Computed properties of EuLuCl6 (P-6)

The starting structure is that of EuCl3 (Pm), with half of the Eu replaced by Lu in one ordered arrangement.

We optimised the atoms and lattice with plane-wave PBEsol in VASP, keeping the symmetry. We then ran TPSS (VASP) on the result.

Computing times, on virtual CPUs of a shared server
Method | k-points | Work | Runs | Total CPU time
PBEsol (VASP) | 6×9×6 | 3 cells of 8 atoms, relaxed | 39 | 8.5 h
TPSS (VASP) | 6×9×6 | 2 cells of 8 atoms, fixed geometry | 2 | 4.7 h
This crystal was computed as one of a series. A total includes any relaxation, mostly from another method's geometry, and further runs for band edges, spin states, other properties or references, whose cells and meshes can differ.

A machine-learned potential finds that this structure, once disturbed, distorts and gains at least 9 meV per atom. The density of states is a broadened average over interpolated bands, and can be 20% or more from the value at the Fermi level itself. PBEsol often misses the gap of magnetic compounds like this one. PBEsol: Without U the 4f levels lie too near the Fermi level. TPSS: Without U the 4f levels lie too near the Fermi level. The spins were started parallel, and another order may lie lower.

The crystal is hexagonal (P-6). Its primitive cell in extended XYZ format, in Å:
8
Lattice="7.3322 0 -0.0151 0 3.9816 0 -3.653 0 6.3574" pbc="T T T"
Cl 2.922 0 3.825
Cl 2.558 0 0.603
Cl -1.96 1.991 4.416
Cl 0.835 1.991 2.437
Cl 1.151 1.991 5.847
Cl 5.531 0 1.899
Eu 0.009 0 4.233
Lu 3.67 1.991 2.109

Property | PBEsol | TPSS
Formation energy (eV/atom) | −2.135 | n/a
Spin moment per atom (μB) | 0.75 | 0.75
Volume per atom (Å³) | 23.17 | n/a
Density of states at E_F (states/eV per atom) | 0.95 | 0.83

It has no band gap in PBEsol, and the states at the Fermi level are mainly Eu f. The machine-learned potential MACE-MPA-0 has no result, as it relaxes the crystal to another structure.